Relaxed structures: Cd2Fe3Si

Biaxial strain was applied to Cd2Fe3Si in the (0001) plane. Positive strain is tensile. The atoms and the rest of the lattice relaxed, so that the only stress is the imposed one.

Cd2Fe3Si (R-3m), spin-polarized, relaxed in LDA (VASP):
{"group": "R-3m", "cell": {"a": 4.964, "c": 11.226}, "sites": [["Cd", "6c", 0, 0, 0.3763], ["Fe", "9d", 0, 0.5, 0.5], ["Si", "3a", 0, 0, 0]]}

Cd2Fe3Si (R-3m), spin-polarized, relaxed in mBEEF (VASP):
{"group": "R-3m", "cell": {"a": 5.162, "c": 11.319}, "sites": [["Cd", "6c", 0, 0, 0.376], ["Fe", "9d", 0, 0.5, 0.5], ["Si", "3a", 0, 0, 0]]}

Cd2Fe3Si (R-3m), spin-polarized, relaxed in HSE12s (our DFT code):
{"group": "R-3m", "cell": {"a": 5.297, "c": 11.809}, "sites": [["Cd", "6c", 0, 0, 0.3769], ["Fe", "9d", 0, 0.5, 0.5], ["Si", "3a", 0, 0, 0]]}

Cd2Fe3Si (R-3m), spin-polarized, relaxed in vdW-DF-cx (SIESTA):
{"group": "R-3m", "cell": {"a": 5.028, "c": 11.421}, "sites": [["Cd", "6c", 0, 0, 0.3757], ["Fe", "9d", 0, 0.5, 0.5], ["Si", "3a", 0, 0, 0]]}

Cd2Fe3Si (R-3m), +0.8% biaxial strain in the (0001) plane, spin-polarized, relaxed in r2SCAN (our DFT code):
{"group": "R-3m", "cell": {"a": 5.223, "c": 11.335}, "sites": [["Cd", "6c", 0, 0, 0.3765], ["Fe", "9d", 0, 0.5, 0.5], ["Si", "3a", 0, 0, 0]]}

Cd2Fe3Si (R-3m), +0.8% biaxial strain in the (0001) plane, spin-polarized, relaxed in PBEsol (our DFT code):
{"group": "R-3m", "cell": {"a": 5.055, "c": 11.311}, "sites": [["Cd", "6c", 0, 0, 0.3759], ["Fe", "9d", 0, 0.5, 0.5], ["Si", "3a", 0, 0, 0]]}

Cd2Fe3Si (R-3m), +0.8% biaxial strain in the (0001) plane, spin-polarized, relaxed in LDA (VASP):
{"group": "R-3m", "cell": {"a": 5.004, "c": 11.16}, "sites": [["Cd", "6c", 0, 0, 0.3762], ["Fe", "9d", 0, 0.5, 0.5], ["Si", "3a", 0, 0, 0]]}

Cd2Fe3Si (R-3m), +0.8% biaxial strain in the (0001) plane, spin-polarized, relaxed in mBEEF (VASP):
{"group": "R-3m", "cell": {"a": 5.204, "c": 11.266}, "sites": [["Cd", "6c", 0, 0, 0.376], ["Fe", "9d", 0, 0.5, 0.5], ["Si", "3a", 0, 0, 0]]}

Cd2Fe3Si (R-3m), +0.8% biaxial strain in the (0001) plane, spin-polarized, relaxed in HSE06 (our DFT code):
{"group": "R-3m", "cell": {"a": 5.294, "c": 11.61}, "sites": [["Cd", "6c", 0, 0, 0.3767], ["Fe", "9d", 0, 0.5, 0.5], ["Si", "3a", 0, 0, 0]]}

Cd2Fe3Si (R-3m), +1.6% biaxial strain in the (0001) plane, spin-polarized, relaxed in r2SCAN (our DFT code):
{"group": "R-3m", "cell": {"a": 5.264, "c": 11.281}, "sites": [["Cd", "6c", 0, 0, 0.3765], ["Fe", "9d", 0, 0.5, 0.5], ["Si", "3a", 0, 0, 0]]}

Cd2Fe3Si (R-3m), +1.6% biaxial strain in the (0001) plane, spin-polarized, relaxed in PBEsol (our DFT code):
{"group": "R-3m", "cell": {"a": 5.095, "c": 11.247}, "sites": [["Cd", "6c", 0, 0, 0.3758], ["Fe", "9d", 0, 0.5, 0.5], ["Si", "3a", 0, 0, 0]]}

Cd2Fe3Si (R-3m), +1.6% biaxial strain in the (0001) plane, spin-polarized, relaxed in LDA (VASP):
{"group": "R-3m", "cell": {"a": 5.044, "c": 11.096}, "sites": [["Cd", "6c", 0, 0, 0.376], ["Fe", "9d", 0, 0.5, 0.5], ["Si", "3a", 0, 0, 0]]}

Cd2Fe3Si (R-3m), +1.6% biaxial strain in the (0001) plane, spin-polarized, relaxed in mBEEF (VASP):
{"group": "R-3m", "cell": {"a": 5.245, "c": 11.215}, "sites": [["Cd", "6c", 0, 0, 0.3759], ["Fe", "9d", 0, 0.5, 0.5], ["Si", "3a", 0, 0, 0]]}

Cd2Fe3Si (R-3m), +1.6% biaxial strain in the (0001) plane, spin-polarized, relaxed in HSE06 (our DFT code):
{"group": "R-3m", "cell": {"a": 5.336, "c": 11.571}, "sites": [["Cd", "6c", 0, 0, 0.3767], ["Fe", "9d", 0, 0.5, 0.5], ["Si", "3a", 0, 0, 0]]}

Cd2Fe3Si (R-3m), +2.4% biaxial strain in the (0001) plane, spin-polarized, relaxed in r2SCAN (our DFT code):
{"group": "R-3m", "cell": {"a": 5.306, "c": 11.228}, "sites": [["Cd", "6c", 0, 0, 0.3763], ["Fe", "9d", 0, 0.5, 0.5], ["Si", "3a", 0, 0, 0]]}

Cd2Fe3Si (R-3m), +2.4% biaxial strain in the (0001) plane, spin-polarized, relaxed in PBEsol (our DFT code):
{"group": "R-3m", "cell": {"a": 5.135, "c": 11.184}, "sites": [["Cd", "6c", 0, 0, 0.3756], ["Fe", "9d", 0, 0.5, 0.5], ["Si", "3a", 0, 0, 0]]}

Cd2Fe3Si (R-3m), +2.4% biaxial strain in the (0001) plane, spin-polarized, relaxed in LDA (VASP):
{"group": "R-3m", "cell": {"a": 5.083, "c": 11.033}, "sites": [["Cd", "6c", 0, 0, 0.3758], ["Fe", "9d", 0, 0.5, 0.5], ["Si", "3a", 0, 0, 0]]}

Cd2Fe3Si (R-3m), +2.4% biaxial strain in the (0001) plane, spin-polarized, relaxed in mBEEF (VASP):
{"group": "R-3m", "cell": {"a": 5.287, "c": 11.164}, "sites": [["Cd", "6c", 0, 0, 0.3758], ["Fe", "9d", 0, 0.5, 0.5], ["Si", "3a", 0, 0, 0]]}

Cd2Fe3Si (R-3m), +2.4% biaxial strain in the (0001) plane, spin-polarized, relaxed in HSE06 (our DFT code):
{"group": "R-3m", "cell": {"a": 5.378, "c": 11.534}, "sites": [["Cd", "6c", 0, 0, 0.3766], ["Fe", "9d", 0, 0.5, 0.5], ["Si", "3a", 0, 0, 0]]}

Cd2Fe3Si (R-3m), +2.4% biaxial strain in the (0001) plane, spin-polarized, relaxed in HSE12s (our DFT code):
{"group": "R-3m", "cell": {"a": 5.424, "c": 11.714}, "sites": [["Cd", "6c", 0, 0, 0.377], ["Fe", "9d", 0, 0.5, 0.5], ["Si", "3a", 0, 0, 0]]}

Cd2Fe3Si (R-3m), +2.4% biaxial strain in the (0001) plane, spin-polarized, relaxed in vdW-DF-cx (SIESTA):
{"group": "R-3m", "cell": {"a": 5.146, "c": 11.252}, "sites": [["Cd", "6c", 0, 0, 0.3755], ["Fe", "9d", 0, 0.5, 0.5], ["Si", "3a", 0, 0, 0]]}

Cd2Fe3Si (R-3m), +2.4% biaxial strain in the (0001) plane, other dimensions held, spin-polarized, relaxed in r2SCAN (our DFT code):
{"group": "R-3m", "cell": {"a": 5.306, "c": 11.393}, "sites": [["Cd", "6c", 0, 0, 0.3765], ["Fe", "9d", 0, 0.5, 0.5], ["Si", "3a", 0, 0, 0]]}

Cd2Fe3Si (R-3m), +2.4% biaxial strain in the (0001) plane, other dimensions held, spin-polarized, relaxed in PBEsol (our DFT code):
{"group": "R-3m", "cell": {"a": 5.135, "c": 11.378}, "sites": [["Cd", "6c", 0, 0, 0.3757], ["Fe", "9d", 0, 0.5, 0.5], ["Si", "3a", 0, 0, 0]]}

Cd2Fe3Si (R-3m), +2.4% biaxial strain in the (0001) plane, other dimensions held, spin-polarized, relaxed in LDA (VASP):
{"group": "R-3m", "cell": {"a": 5.083, "c": 11.226}, "sites": [["Cd", "6c", 0, 0, 0.376], ["Fe", "9d", 0, 0.5, 0.5], ["Si", "3a", 0, 0, 0]]}

Cd2Fe3Si (R-3m), +2.4% biaxial strain in the (0001) plane, other dimensions held, spin-polarized, relaxed in mBEEF (VASP):
{"group": "R-3m", "cell": {"a": 5.287, "c": 11.318}, "sites": [["Cd", "6c", 0, 0, 0.376], ["Fe", "9d", 0, 0.5, 0.5], ["Si", "3a", 0, 0, 0]]}

Cd2Fe3Si (R-3m), +2.4% biaxial strain in the (0001) plane, other dimensions held, spin-polarized, relaxed in HSE06 (our DFT code):
{"group": "R-3m", "cell": {"a": 5.378, "c": 11.65}, "sites": [["Cd", "6c", 0, 0, 0.3766], ["Fe", "9d", 0, 0.5, 0.5], ["Si", "3a", 0, 0, 0]]}
